Crystal record: CaMg7Se8 (F-43m)

This crystal was modelled from MgSe (F-43m) by replacing 12.5% of the Mg by Ca in an ordered pattern.

How was it computed?
We optimised the atoms and lattice with plane-wave r2SCAN in VASP, keeping the symmetry. We then ran G0W0@r2SCAN (VASP) on the result.

Computing times, on virtual CPUs of a shared Intel Xeon server
Method | k-points | One run
r2SCAN (VASP) | 4×4×4 | 3.6 min on 2 CPUs
MS2 (VASP) | 4×4×4 | 6.6 min on 1 CPU
HSE06 (VASP) | 2×2×2 | 8.3 min on 1 CPU
G0W0@r2SCAN (VASP) | 2×2×2 | 9.2 min on 16 CPUs
One run is the wall time to compute the 16-atom cell from scratch, at fixed geometry with those k-points, plus any analysis of its bands, orbitals and charges, which differs between methods.

The G0W0@r2SCAN gap is rough, as its basis and k-mesh aren't fully converged. For the thermal conductivity, force constants were fitted to randomly displaced supercells, with k-meshes of their own, for the phonons' Boltzmann equation with three-phonon, four-phonon and isotope scattering. The crystal is perfect, ordered and at its 0 K volume, and conduction and scattering by electrons are left out. With r2SCAN or PBEsol, half of about 90 measured crystals came within a fifth and nine in ten within a factor of 2, not counting the softest and most anharmonic, for which no value is given. Heat that tunnels between modes is added, by Wigner's formula. Where no program gave Born charges under r2SCAN, PBEsol's were used, which in eleven tests changed a value by up to 4%. A random alloy can conduct several times less than an ordered one, and tens of times less if its masses differ widely. A learned potential lacks long-range dipole forces, and is typically 10 to 25% from DFT.

What does the calculation predict?
Method | Band gap (eV) | Formation energy (eV/atom) | Volume per atom (Å³) | Mean lattice thermal conductivity at 300 K (W/(m K))
r2SCAN | 3.22 | −1.515 | 27.27 | 7.64
G0W0@r2SCAN | 4.27 | n/a | n/a | n/a

In r2SCAN the gap is direct in this ordered cell; the valence edge is mainly Se p; the conduction edge is mainly Se s and Mg s. The machine-learned potential PET-OMAD-S disagrees on the mean lattice thermal conductivity at 300 K, giving 3.60 W/(m K). PBEsol in the program VASP disagrees on the mean lattice thermal conductivity at 300 K, giving 5.04 W/(m K).

What is known of its stability?
At 0 K, r2SCAN finds no imaginary vibration at the zone centre. Its r2SCAN energy of mixing from MgSe and CaSe in the F-43m structure is +22 meV/atom.

Where are the atoms?
The crystal is cubic (F-43m). Its primitive cell in extended XYZ format, in Å:
16
Lattice="0 6.02 6.02 6.02 0 6.02 6.02 6.02 0" pbc="T T T"
Ca 0 0 0
Mg 9.03 9.03 12.039
Mg 9.03 12.039 9.03
Mg 6.021 9.03 9.03
Mg 12.039 9.03 9.03
Mg 9.03 6.021 9.03
Mg 9.03 9.03 6.021
Mg 6.02 6.02 6.02
Se 4.513 4.513 4.513
Se 7.527 7.527 4.513
Se 7.527 4.513 7.527
Se 10.447 7.613 7.613
Se 4.513 7.527 7.527
Se 7.613 10.447 7.613
Se 7.613 7.613 10.447
Se 10.447 10.447 10.447